Relaxed structures: InSb5Te9

The amount of Si in InSb5Te9 was varied, by putting it in place of one Sb atom (site 4 of 5) in cells of 45 and 15 atoms. In each cell the atoms and the lattice relaxed.

InSb5Te9 (P3m1), relaxed in vdW-DF3-opt1 (Quantum ESPRESSO):
{"group": "P3m1", "cell": {"a": 4.302, "c": 29.696}, "sites": [["In", "1a", 0, 0, 0.3999], ["Sb", "1a", 0, 0, 0.5985], ["Sb", "1b", "1/3", "2/3", 0.7311], ["Sb", "1b", "1/3", "2/3", 0.935], ["Sb", "1c", "2/3", "1/3", 0.0677], ["Sb", "1c", "2/3", "1/3", 0.2693], ["Te", "1a", 0, 0, 0.0016], ["Te", "1a", 0, 0, 0.2116], ["Te", "1a", 0, 0, 0.7894], ["Te", "1b", "1/3", "2/3", 0.1257], ["Te", "1b", "1/3", "2/3", 0.3354], ["Te", "1b", "1/3", "2/3", 0.5411], ["Te", "1c", "2/3", "1/3", 0.4509], ["Te", "1c", "2/3", "1/3", 0.6657], ["Te", "1c", "2/3", "1/3", 0.8772]]}

Si substituting for Sb (site 4 of 5) in InSb5Te9 (P3m1), 6.67% Si, spin-polarized, relaxed in r2SCAN+rVV10 (our DFT code):
{"group": "P31m", "cell": {"a": 7.374, "c": 30.757}, "sites": [["In", "3c", 0, 0.3376, 0.3958], ["Sb", "1a", 0, 0, 0.0672], ["Sb", "2b", "1/3", "2/3", 0.0666], ["Sb", "2b", "1/3", "2/3", 0.2711], ["Sb", "3c", 0, 0.3336, 0.6], ["Sb", "3c", 0, 0.6668, 0.7295], ["Sb", "3c", 0, 0.6668, 0.9374], ["Si", "1a", 0, 0, 0.2706], ["Te", "1a", 0, 0, 0.4439], ["Te", "1a", 0, 0, 0.6654], ["Te", "1a", 0, 0, 0.8817], ["Te", "2b", "1/3", "2/3", 0.4451], ["Te", "2b", "1/3", "2/3", 0.6654], ["Te", "2b", "1/3", "2/3", 0.8818], ["Te", "3c", 0, 0.3044, 0.22], ["Te", "3c", 0, 0.3321, 0.0021], ["Te", "3c", 0, 0.3333, 0.7854], ["Te", "3c", 0, 0.663, 0.1224], ["Te", "3c", 0, 0.6669, 0.5447], ["Te", "3c", 0, 0.6749, 0.333]]}

Si substituting for Sb (site 4 of 5) in InSb5Te9 (P3m1), 6.67% Si, spin-polarized, relaxed in rVV10 (our DFT code):
{"group": "P31m", "cell": {"a": 7.567, "c": 30.45}, "sites": [["In", "3c", 0, 0.3425, 0.3982], ["Sb", "1a", 0, 0, 0.069], ["Sb", "2b", "1/3", "2/3", 0.0688], ["Sb", "2b", "1/3", "2/3", 0.2703], ["Sb", "3c", 0, 0.3336, 0.5973], ["Sb", "3c", 0, 0.6664, 0.7308], ["Sb", "3c", 0, 0.6667, 0.9357], ["Si", "1a", 0, 0, 0.2659], ["Te", "1a", 0, 0, 0.4465], ["Te", "1a", 0, 0, 0.6646], ["Te", "1a", 0, 0, 0.8788], ["Te", "2b", "1/3", "2/3", 0.4501], ["Te", "2b", "1/3", "2/3", 0.6651], ["Te", "2b", "1/3", "2/3", 0.8788], ["Te", "3c", 0, 0.3074, 0.2169], ["Te", "3c", 0, 0.3318, 0.0021], ["Te", "3c", 0, 0.3333, 0.788], ["Te", "3c", 0, 0.6624, 0.1256], ["Te", "3c", 0, 0.6684, 0.5409], ["Te", "3c", 0, 0.6688, 0.334]]}

Si substituting for Sb (site 4 of 5) in InSb5Te9 (P3m1), 20% Si, relaxed in r2SCAN+rVV10 (our DFT code):
15
Lattice="2.0999 -3.6371 0 2.0999 3.6371 0 0 0 30.5806" pbc="T T T"
Te 0 0 0.153
Sb 2.1 -1.212 2.191
Te 2.1 1.212 3.921
Te 0 0 6.941
Si 2.1 -1.212 8.351
Te 2.1 1.212 10.018
In 0 0 11.966
Te 2.1 -1.212 13.51
Te 2.1 1.212 16.501
Sb 0 0 18.228
Te 2.1 -1.212 20.276
Sb 2.1 1.212 22.267
Te 0 0 24.011
Te 2.1 -1.212 26.995
Sb 2.1 1.212 28.736

Si substituting for Sb (site 4 of 5) in InSb5Te9 (P3m1), 20% Si, relaxed in rVV10 (our DFT code):
15
Lattice="2.1547 -3.732 0 2.1547 3.732 0 0 0 30.3627" pbc="T T T"
Te 0 0 0.159
Sb 2.155 -1.244 2.24
Te 2.155 1.244 3.991
Te 0 0 6.802
Si 2.155 -1.244 8.226
Te 2.155 1.244 9.951
In 0 0 11.919
Te 2.155 -1.244 13.504
Te 2.155 1.244 16.293
Sb 0 0 18.038
Te 2.155 -1.244 20.129
Sb 2.155 1.244 22.152
Te 0 0 23.919
Te 2.155 -1.244 26.726
Sb 2.155 1.244 28.491

Si substituting for Sb (site 4 of 5) in InSb5Te9 (P3m1), 20% Si, relaxed in vdW-DF3-opt1 (Quantum ESPRESSO):
15
Lattice="2.1093 -3.6534 0 2.1093 3.6534 0 0 0 29.7172" pbc="T T T"
Te 0 0 0.163
Sb 2.109 -1.218 2.2
Te 2.109 1.218 3.949
Te 0 0 6.646
Si 2.109 -1.218 8.07
Te 2.109 1.218 9.72
In 0 0 11.651
Te 2.109 -1.218 13.226
Te 2.109 1.218 15.908
Sb 0 0 17.651
Te 2.109 -1.218 19.697
Sb 2.109 1.218 21.68
Te 0 0 23.443
Te 2.109 -1.218 26.127
Sb 2.109 1.218 27.888
